Relaxed structures from a DFT study of interstitial B in BaTiO3 (P4mm)

They can include metastable forms and reference structures, such as a clean host or a free molecule. Learned potentials proposed many of the starting structures, and made any amorphous part.

A periodic cell (1 B, 12 Ba, 36 O and 12 Ti atoms, charge +1), relaxed in DD-RSH-CAM:
61
Lattice="-3.972 -7.944 -4.1134 3.972 -7.944 4.1134 -7.944 3.972 4.1134" pbc="T T T"
Ti -5.998 -5.92 -2.192
O -3.855 -9.922 -2.056
O -5.92 -7.962 -2.009
O -7.864 -5.985 -2.043
O -3.9 -5.951 -1.845
Ti -2.071 -5.789 -1.622
O -1.987 -3.94 -1.601
Ba -0.132 -11.828 -0.08
Ba -7.835 -4.043 -0.078
Ba 0.008 -7.957 0.013
Ba -4.008 -7.934 -0.019
O -1.899 -13.928 0.129
O -1.977 -9.911 0.093
O -9.883 -5.889 0.068
Ba -4.085 -3.886 0.064
Ba 0.04 -3.875 0.057
O -5.965 -5.975 0.166
O -1.961 -6.044 0.174
O -6.025 -2.014 0.196
O -1.983 -1.932 0.153
Ti -6.032 -9.925 1.68
Ti -2.076 -9.879 1.905
Ti -9.97 -5.778 1.914
O -3.942 -9.993 2.014
Ti 1.87 -9.936 1.996
O -5.943 -8.083 2.006
Ti -6.038 -5.935 1.959
Ti -6.092 -1.892 2.011
Ti -2.1 -1.893 1.974
O -1.956 -11.973 2.085
O 0.024 -9.971 2.109
O -1.977 -8.047 2.116
O 2.001 -8.04 2.093
O -7.916 -5.99 2.102
O -3.917 -5.997 2.126
O 0.075 -6.003 2.1
Ti -2.051 -5.874 2.125
O -5.972 -4.08 2.148
O -1.97 -4.059 2.082
O -9.884 -3.953 2.056
O -3.933 -1.995 2.1
O -5.931 -0.041 2.097
O -7.926 -1.961 2.227
B -5.947 -10.189 3.857
Ba 3.846 -8.026 4.043
Ba 0.039 -3.977 4.01
O -1.943 -2.034 3.996
Ba -3.89 -7.872 4.069
Ba -0.029 -7.948 4.07
O -1.95 -6.024 4.111
Ba -4.066 -4 4.072
Ba -4.024 0.048 4.051
O -5.946 -2.014 4.204
O -5.969 -6.101 4.29
O -5.969 -9.299 4.666
O -1.941 -4.083 5.946
Ti -2.038 -5.882 6.038
Ti -6.012 -1.949 6.018
O -3.893 -2.071 6.104
O -3.87 -5.989 6.181
O -5.906 -0.111 6.173

A periodic cell (1 B, 12 Ba, 36 O and 12 Ti atoms, net moment 1 μB), relaxed in DD-RSH-CAM:
61
Lattice="-3.972 -7.944 -4.1134 3.972 -7.944 4.1134 -7.944 3.972 4.1134" pbc="T T T"
Ti -5.971 -5.994 -2.183
O -3.91 -9.955 -2.047
O -1.957 -8.049 -1.952
O -5.929 -7.934 -1.999
O -7.883 -5.986 -2.023
O -3.946 -5.96 -1.943
Ti -2.034 -5.887 -1.791
O -1.978 -3.822 -1.685
Ba -0.18 -11.826 -0.08
Ba -7.846 -4.084 -0.071
Ba -3.979 -7.947 -0.049
Ba -4.035 -3.94 0.014
O -1.946 -13.92 0.135
O -5.941 -5.967 0.148
O -9.908 -5.928 0.08
O -2.011 -9.933 0.166
O -1.964 -6.007 0.19
O -5.987 -2.015 0.156
O -1.999 -1.928 0.176
Ti -5.999 -9.883 1.755
Ti -6.018 -5.959 1.942
Ti -9.994 -5.886 1.903
O -7.847 -9.966 2.048
Ti 1.892 -9.991 1.975
Ti -2.063 -9.926 1.96
O -5.924 -8.009 1.989
Ti -2.029 -5.946 2.018
Ti -2.075 -2 1.973
Ti -6.053 -1.942 1.964
O -1.973 -11.92 2.103
O -3.973 -9.953 2.091
O 0.005 -9.921 2.111
O -1.978 -7.974 2.13
O 2.005 -7.934 2.1
O -7.893 -6.003 2.088
O -3.916 -5.973 2.121
O 0.046 -5.975 2.097
O -5.961 -4.042 2.126
O -1.967 -3.995 2.096
O -3.938 -2.012 2.11
O -5.936 -0.074 2.089
O -7.929 -1.991 2.156
Ba 3.845 -8.042 4.036
Ba 0.016 -3.994 4.035
Ba -4.021 0.021 4.04
B -5.96 -10.233 4.063
Ba -0.011 -7.952 4.077
Ba -3.848 -7.838 4.068
Ba -7.948 -4.012 4.102
Ba -4.035 -4.002 4.071
O -1.958 -2.007 4.078
Ba -7.918 0.05 4.118
O -1.935 -6.001 4.169
O -5.955 -2.013 4.226
O -5.971 -6.045 4.274
O -5.98 -9.108 4.523
Ti -2.014 -5.865 6.024
O -1.932 -4.06 6.005
Ti -6.019 -2.002 6.028
O -3.882 -5.961 6.183
O -5.929 -0.06 6.186

A periodic cell (1 B, 12 Ba, 36 O and 12 Ti atoms, charge -1), relaxed in DD-RSH-CAM:
61
Lattice="-3.972 -7.944 -4.1134 3.972 -7.944 4.1134 -7.944 3.972 4.1134" pbc="T T T"
Ti -5.93 -5.991 -2.17
O -5.951 -7.921 -1.977
O -7.941 -5.99 -2.013
O -3.982 -5.962 -1.979
Ti -1.981 -5.922 -1.967
O -1.98 -8.1 -1.894
O -1.985 -3.796 -1.652
Ba -0.155 -11.826 -0.084
Ba -3.965 -7.96 -0.046
Ba -7.894 -4.046 -0.044
Ba -3.991 -3.944 0.005
O -1.972 -13.918 0.145
O -5.955 -5.959 0.126
O -1.981 -6.035 0.14
O -9.922 -5.944 0.102
O -5.985 -2.013 0.135
O -2.013 -9.96 0.158
O -2.002 -1.899 0.196
Ti -5.937 -9.863 1.849
Ti -1.931 -5.971 1.943
Ti -9.949 -5.904 1.937
Ti -5.949 -5.941 1.922
Ti -5.997 -1.937 1.95
Ti -1.993 -9.943 1.958
O -5.961 -8.005 1.985
Ti -2.017 -2.012 2.003
O -2 -11.92 2.114
O -3.997 -9.939 2.072
O -0.045 -9.918 2.112
O -1.994 -7.965 2.11
O 1.98 -7.923 2.116
O -7.934 -6.013 2.09
O -3.995 -5.981 2.096
O -0.031 -5.983 2.083
O -5.977 -4.05 2.113
O -1.995 -4.008 2.063
O 1.971 -4.05 2.086
O -7.938 -2.008 2.137
O -3.987 -2.017 2.1
O 0.005 -2.027 2.084
O -5.96 -0.081 2.092
Ba -3.831 -7.833 4.041
Ba 0.007 -3.998 4.044
Ba -3.989 0.008 4.048
B -5.965 -10.171 4.1
Ba 0.015 -7.952 4.078
Ba 3.909 -8.022 4.062
Ba -7.919 -4.013 4.098
Ba -3.987 -3.998 4.055
O -1.99 -2.045 4.07
Ba -7.913 0.03 4.115
O -1.95 -5.991 4.196
O -5.961 -2.018 4.21
O -5.968 -6.024 4.29
O -5.961 -8.98 4.564
Ti -1.966 -5.869 6.034
O -1.966 -4.076 6.049
Ti -5.908 -2.007 6.015
Ti -5.958 -6.016 6.101
O -3.979 -2.011 6.149
O -3.941 -5.961 6.203

A periodic cell (1 B, 12 Ba, 36 O and 12 Ti atoms, charge +2, net moment 1 μB), relaxed in DD-RSH-CAM:
61
Lattice="-3.972 -7.944 -4.1134 3.972 -7.944 4.1134 -7.944 3.972 4.1134" pbc="T T T"
Ti -5.997 -5.984 -2.256
O -5.914 -7.892 -2.08
O -7.913 -5.952 -2.053
O -3.882 -9.961 -1.974
O -3.921 -5.918 -2.001
Ti -2.059 -10.089 -1.847
Ti -2.083 -5.792 -1.832
O -1.969 -7.943 -1.728
Ba -7.604 -3.98 -0.222
O -1.959 -10.036 0.03
O -5.982 -9.872 0.04
Ba -4.061 -7.906 0.004
O -1.975 -5.84 -0.039
Ba -4.027 -3.929 0.015
O -1.996 -13.879 0.056
O -2.008 -1.997 0.078
O -5.939 -1.926 0.111
O -5.958 -6.02 0.182
O -9.89 -5.205 0.447
O -9.899 -2.755 0.434
B -9.899 -3.974 1.042
Ti -6.039 -9.959 1.799
Ti -2.032 -9.894 1.923
Ti -2.084 -2.016 1.924
O -1.904 -11.952 2.049
O -3.898 -9.981 2.042
O 0.062 -9.962 2.044
O -1.949 -8.072 1.993
Ti -6.023 -5.92 1.982
Ti -2.053 -5.946 2.021
O 0.061 -5.932 2.037
Ti -6.048 -1.892 1.956
O -7.903 -9.97 2.068
O -3.966 -5.99 2.095
O -5.95 -3.989 2.071
O -1.988 -3.857 2.086
O -7.869 -1.93 2.11
O -3.937 -1.936 2.078
O -5.937 0.053 2.149
O -5.931 -8.099 2.191
O -7.887 -6.01 2.16
Ba 3.667 -7.963 3.901
Ba -3.996 -7.97 4.032
Ba -0.039 -7.965 4.048
Ba -4.024 -3.957 3.994
Ba -3.968 0.05 4.038
Ba -7.931 -8.009 4.073
O -1.996 -6.008 4.15
Ba -7.921 -3.953 4.078
Ba -0.048 -4.008 4.069
Ba -7.965 0.073 4.087
O -5.941 -5.966 4.209
O -5.946 -1.967 4.187
Ti -2.044 -5.898 5.912
Ti -6.048 -5.951 5.991
O -1.96 -3.995 6.042
Ti -6.038 -2.011 5.973
O -5.926 -7.956 6.094
O -5.993 -3.966 6.113
O -5.926 0.026 6.101
O -3.905 -5.95 6.194

A periodic cell (12 Ba, 36 O and 12 Ti atoms), relaxed in DD-RSH-CAM:
60
Lattice="-3.972 -7.944 -4.1134 3.972 -7.944 4.1134 -7.944 3.972 4.1134" pbc="T T T"
Ti -6.034 -5.897 -2.162
O -1.971 -11.957 -1.99
O -3.926 -9.944 -1.991
O -5.944 -7.986 -1.99
O -1.972 -7.979 -1.989
O -7.902 -5.974 -1.995
O -3.932 -5.972 -1.99
O -1.972 -4.007 -1.989
Ba -4.006 -7.918 -0.03
Ba -0.033 -7.919 -0.029
Ba -7.981 -3.951 -0.035
Ba -4.005 -3.946 -0.032
Ba -0.035 -3.946 -0.031
O -5.958 -9.935 0.145
O -1.985 -9.934 0.15
O -1.985 -13.907 0.153
O -9.931 -5.959 0.156
O -5.959 -5.959 0.155
O -1.986 -5.959 0.157
O -5.961 -1.99 0.155
O -1.986 -1.99 0.159
Ti -6.028 -9.872 1.945
Ti -2.058 -9.87 1.947
Ti -10.006 -5.9 1.952
Ti -6.033 -5.896 1.954
Ti -2.062 -5.893 1.954
Ti -10.008 -1.93 1.953
Ti -6.036 -1.928 1.953
Ti -2.063 -1.921 1.958
O -5.945 -11.96 2.117
O -1.973 -11.959 2.124
O -7.9 -9.948 2.118
O -3.932 -9.949 2.118
O 0.042 -9.946 2.119
O -5.945 -7.989 2.119
O -1.974 -7.992 2.122
O 2.001 -7.986 2.122
O -7.899 -5.972 2.122
O -3.931 -5.973 2.122
O 0.044 -5.973 2.121
O -5.946 -4.012 2.123
O -1.973 -4.017 2.125
O -7.902 -1.998 2.122
O -3.928 -1.999 2.121
O -5.945 -0.04 2.122
Ba -7.974 -7.924 4.08
Ba -4.011 -7.924 4.078
Ba -0.032 -7.922 4.078
Ba -0.031 -3.95 4.082
Ba -4.01 -3.947 4.083
Ba -4.007 0.026 4.083
O -5.96 -9.935 4.272
O -5.959 -5.962 4.267
O -1.988 -5.964 4.26
O -5.96 -1.988 4.264
Ti -6.034 -5.906 6.064
Ti -2.062 -5.903 6.058
Ti -6.033 -1.93 6.063
O -3.927 -5.974 6.23
Ba -4.006 -3.951 8.19
